Relaxed structures: Ti6TaIn5

The amount of Sn in Ti6TaIn5 was varied, by putting it in place of one In atom (site 1 of 3) in cells of 36, 24 and 12 atoms. In each cell the atoms and the lattice relaxed.

Ti6TaIn5 (Cmmm), relaxed in PBEsol:
{"group": "Cmmm", "cell": {"a": 4.31, "b": 13.106, "c": 7.738}, "sites": [["In", "2c", 0, 0.5, 0.5], ["In", "4i", 0, 0.1629, 0], ["In", "4j", 0, 0.1682, 0.5], ["Ta", "2b", 0, 0.5, 0], ["Ti", "4k", 0, 0, 0.2387], ["Ti", "8n", 0, 0.3362, 0.2412]]}

Ti6TaIn5 (Cmmm), relaxed in HSE06:
{"group": "Cmmm", "cell": {"a": 4.258, "b": 13.039, "c": 8.067}, "sites": [["In", "2c", 0, 0.5, 0.5], ["In", "4i", 0, 0.1635, 0], ["In", "4j", 0, 0.168, 0.5], ["Ta", "2b", 0, 0.5, 0], ["Ti", "4k", 0, 0, 0.2385], ["Ti", "8n", 0, 0.3362, 0.2413]]}

Sn substituting for In (site 1 of 3) in Ti6TaIn5 (Cmmm), 6.67% Sn, relaxed in r2SCAN:
{"group": "C2/m", "cell": {"a": 12.876, "b": 13.084, "c": 9.082, "beta": 118.2}, "sites": [["In", "4g", 0, 0.3369, 0], ["In", "4h", 0, 0.1703, 0.5], ["In", "4i", 0.1694, 0, 0.5038], ["In", "8j", 0.1654, 0.1629, 0.9971], ["In", "8j", 0.1668, 0.3316, 0.4993], ["Sn", "2d", 0, 0.5, 0.5], ["Ta", "2a", 0, 0, 0], ["Ta", "4i", 0.1704, 0.5, 0.0091], ["Ti", "4i", 0.0754, 0.5, 0.2375], ["Ti", "4i", 0.0831, 0, 0.7558], ["Ti", "4i", 0.2472, 0, 0.2364], ["Ti", "8j", 0.0817, 0.1633, 0.2417], ["Ti", "8j", 0.088, 0.3401, 0.7618], ["Ti", "8j", 0.2469, 0.3341, 0.242]]}

Sn substituting for In (site 1 of 3) in Ti6TaIn5 (Cmmm), 6.67% Sn, relaxed in PBEsol:
{"group": "C2/m", "cell": {"a": 12.811, "b": 13.009, "c": 8.963, "beta": 118.45}, "sites": [["In", "4g", 0, 0.3365, 0], ["In", "4h", 0, 0.1701, 0.5], ["In", "4i", 0.1691, 0, 0.5035], ["In", "8j", 0.1655, 0.1632, 0.9973], ["In", "8j", 0.1669, 0.3315, 0.4993], ["Sn", "2d", 0, 0.5, 0.5], ["Ta", "2a", 0, 0, 0], ["Ta", "4i", 0.1699, 0.5, 0.0079], ["Ti", "4i", 0.0759, 0.5, 0.237], ["Ti", "4i", 0.0838, 0, 0.7573], ["Ti", "4i", 0.2466, 0, 0.2361], ["Ti", "8j", 0.0816, 0.1631, 0.2416], ["Ti", "8j", 0.0879, 0.3399, 0.7615], ["Ti", "8j", 0.2468, 0.3345, 0.2417]]}

Sn substituting for In (site 1 of 3) in Ti6TaIn5 (Cmmm), 6.67% Sn, relaxed in HSE06:
{"group": "C2/m", "cell": {"a": 12.78, "b": 13.0, "c": 9.144, "beta": 117.76}, "sites": [["In", "4g", 0, 0.3366, 0], ["In", "4h", 0, 0.1706, 0.5], ["In", "4i", 0.1695, 0, 0.504], ["In", "8j", 0.1652, 0.1634, 0.9965], ["In", "8j", 0.1667, 0.332, 0.4994], ["Sn", "2d", 0, 0.5, 0.5], ["Ta", "2a", 0, 0, 0], ["Ta", "4i", 0.1714, 0.5, 0.0108], ["Ti", "4i", 0.0742, 0.5, 0.2367], ["Ti", "4i", 0.0822, 0, 0.7544], ["Ti", "4i", 0.2473, 0, 0.235], ["Ti", "8j", 0.0818, 0.1633, 0.2415], ["Ti", "8j", 0.0881, 0.3408, 0.762], ["Ti", "8j", 0.247, 0.3337, 0.2426]]}

Sn substituting for In (site 1 of 3) in Ti6TaIn5 (Cmmm), 10% Sn, relaxed in r2SCAN:
{"group": "C2/m", "cell": {"a": 8.519, "b": 16.281, "c": 6.836, "beta": 108.14}, "sites": [["In", "2b", 0, 0.5, 0], ["In", "4i", 0.1637, 0.5, 0.6634], ["In", "4i", 0.167, 0, 0.6602], ["In", "8j", 0.1681, 0.2502, 0.6727], ["Sn", "2a", 0, 0, 0], ["Ta", "4g", 0, 0.2516, 0], ["Ti", "8j", 0.0802, 0.1302, 0.323], ["Ti", "8j", 0.0823, 0.3704, 0.3264], ["Ti", "8j", 0.2473, 0.1311, 0.9992]]}

Sn substituting for In (site 1 of 3) in Ti6TaIn5 (Cmmm), 10% Sn, relaxed in PBEsol:
{"group": "C2/m", "cell": {"a": 8.495, "b": 15.935, "c": 6.813, "beta": 108.14}, "sites": [["In", "2b", 0, 0.5, 0], ["In", "4i", 0.1636, 0.5, 0.6632], ["In", "4i", 0.167, 0, 0.6597], ["In", "8j", 0.1682, 0.2502, 0.6727], ["Sn", "2a", 0, 0, 0], ["Ta", "4g", 0, 0.2515, 0], ["Ti", "8j", 0.0803, 0.1301, 0.3231], ["Ti", "8j", 0.0822, 0.3704, 0.3266], ["Ti", "8j", 0.2479, 0.1311, 0.9992]]}

Sn substituting for In (site 1 of 3) in Ti6TaIn5 (Cmmm), 10% Sn, relaxed in HSE06:
{"group": "C2/m", "cell": {"a": 8.378, "b": 16.762, "c": 6.743, "beta": 108.12}, "sites": [["In", "2a", 0, 0, 0], ["In", "4i", 0.1634, 0, 0.6659], ["In", "4i", 0.1687, 0.5, 0.6625], ["In", "8j", 0.1675, 0.2499, 0.6703], ["Sn", "2b", 0, 0.5, 0], ["Ta", "4g", 0, 0.25, 0], ["Ti", "8j", 0.0801, 0.3708, 0.3216], ["Ti", "8j", 0.081, 0.13, 0.3222], ["Ti", "8j", 0.2498, 0.3675, 0.9994]]}

Sn substituting for In (site 1 of 3) in Ti6TaIn5 (Cmmm), 20% Sn, relaxed in r2SCAN:
{"group": "Cmmm", "cell": {"a": 4.221, "b": 12.896, "c": 8.29}, "sites": [["In", "4i", 0, 0.1641, 0], ["In", "4j", 0, 0.1698, 0.5], ["Sn", "2c", 0, 0.5, 0.5], ["Ta", "2b", 0, 0.5, 0], ["Ti", "4k", 0, 0, 0.237], ["Ti", "8n", 0, 0.3389, 0.2403]]}

Sn substituting for In (site 1 of 3) in Ti6TaIn5 (Cmmm), 20% Sn, relaxed in PBEsol:
{"group": "Cmmm", "cell": {"a": 4.202, "b": 12.838, "c": 8.139}, "sites": [["In", "4i", 0, 0.1643, 0], ["In", "4j", 0, 0.17, 0.5], ["Sn", "2c", 0, 0.5, 0.5], ["Ta", "2b", 0, 0.5, 0], ["Ti", "4k", 0, 0, 0.2368], ["Ti", "8n", 0, 0.3387, 0.2402]]}

Sn substituting for In (site 1 of 3) in Ti6TaIn5 (Cmmm), 20% Sn, relaxed in HSE06:
{"group": "Cmmm", "cell": {"a": 4.204, "b": 12.8, "c": 8.357}, "sites": [["In", "4i", 0, 0.1644, 0], ["In", "4j", 0, 0.1694, 0.5], ["Sn", "2c", 0, 0.5, 0.5], ["Ta", "2b", 0, 0.5, 0], ["Ti", "4k", 0, 0, 0.2365], ["Ti", "8n", 0, 0.3396, 0.2405]]}
